Crystal record: RbLaMnO3 (C2/m)

The starting structure is that of KLaPdO3 (C2/m), with Pd replaced by Mn, and K replaced by Rb.

VASP relaxed the atoms and the lattice in PBE+U, with PBE PAW potentials (O, Mn_pv, Rb_sv, La), a 520 eV cutoff, Gaussian smearing of 0.05 eV, U = 3.9 eV on Mn d and 4×3×3 k-points along the computed cell's own vectors. r2SCAN was run once at that geometry, with no U, from the same starting spins. The spins are collinear and spin–orbit coupling is left out, so no moment has an orbital part. An atom's moment is the part within a sphere round it, so the atoms' moments needn't add up to the cell's. In a test, such moments on V to Ni lay typically 0.2 to 0.4 μB from measured ordered moments. In a test, a search of spin orders like the one below ended with antiparallel spins for three in four known antiferromagnets, and with parallel ones for seven in eight ferromagnets.

Computing times, on virtual CPUs of a shared server
Method | k-points | Work | Runs | Total CPU time
PBE+U (VASP) | 4×3×3 | 1 cell of 24 atoms, relaxed | 10 | 9.9 h
r2SCAN (VASP) | 4×3×3 | 1 cell of 24 atoms, fixed geometry | 1 | 2.4 h
A total includes any relaxation, mostly from another method's geometry, and further runs for band edges, spin states, other properties or references, whose cells and meshes can differ.

The PBE+U formation energy is against the pure elements, each relaxed by the same method but with no U on Mn. It includes the fitted corrections of Wang et al. (2021) that the Materials Project uses: −0.687 eV for each O and −1.668 eV for each Mn. In a test on known compounds, such values lay typically 0.05 eV per atom from measured enthalpies, and over 0.18 in one case of ten. It doesn't show whether the crystal is stable against other compounds.

Net spin moment of the 24-atom cell: PBE+U gives 0.00 μB, r2SCAN gives 0.00 μB
Formation energy: PBE+U gives −2.535 eV/atom
Volume: PBE+U gives 17.79 Å³ per atom

In PBE+U the state given has antiparallel spins that cancel, and a gap at the computed k-points. Its spins started with sizes of 5 μB on Mn. The cell was doubled to hold this order. The crystal was first relaxed from a start with parallel spins, and two other patterns of signs were then tried at that geometry. The lower lay 30 meV per atom of Mn below the first state, so it was relaxed in its turn and is the one given. The first had parallel spins, with a net moment of 19.73 μB for this cell. An order that wasn't tried may lie lower. The relaxation kept the symmetry of the atoms and their starting spins. Any distortions of under 0.02 Å were then averaged out.

The crystal is monoclinic (C2/m). Its 24-atom cell in JSON:
{"lattice_angstrom": [[-6.994, 2.0324, -0.0827], [2.0082, 0.0, -7.4857], [0.0, -8.1298, 0.0]], "species": ["O", "O", "O", "O", "O", "O", "O", "O", "O", "O", "O", "O", "Mn", "Mn", "Mn", "Mn", "Rb", "Rb", "Rb", "Rb", "La", "La", "La", "La"], "fractional": [[0.7077, 0.7386, 0.9269], [0.66, 0.1262, 0.915], [0.0229, 0.8113, 0.7557], [0.34, 0.8738, 0.585], [0.9771, 0.1887, 0.7443], [0.2923, 0.2614, 0.5731], [0.7077, 0.7386, 0.4269], [0.66, 0.1262, 0.415], [0.0229, 0.8113, 0.2557], [0.34, 0.8738, 0.085], [0.9771, 0.1887, 0.2443], [0.2923, 0.2614, 0.0731], [0.0161, 0.7857, 0.504], [0.9839, 0.2143, 0.996], [0.0161, 0.7857, 0.004], [0.9839, 0.2143, 0.496], [0.6993, 0.4302, 0.6748], [0.3007, 0.5698, 0.8252], [0.6993, 0.4302, 0.1748], [0.3007, 0.5698, 0.3252], [0.3068, 0.0778, 0.8267], [0.6932, 0.9222, 0.6733], [0.3068, 0.0778, 0.3267], [0.6932, 0.9222, 0.1733]]}

Spin moments in μB, in the same order of atoms:
PBE+U: −0.02 0.02 0.00 0.02 0.00 −0.02 0.02 −0.02 0.00 −0.02 0.00 0.02 4.47 4.47 −4.47 −4.47 0.00 0.00 0.00 0.00 0.01 0.01 −0.01 −0.01
r2SCAN: −0.05 0.04 0.00 0.04 0.00 −0.05 0.05 −0.04 0.00 −0.04 0.00 0.05 4.31 4.31 −4.31 −4.31 0.00 0.00 0.00 0.00 0.01 0.01 −0.01 −0.01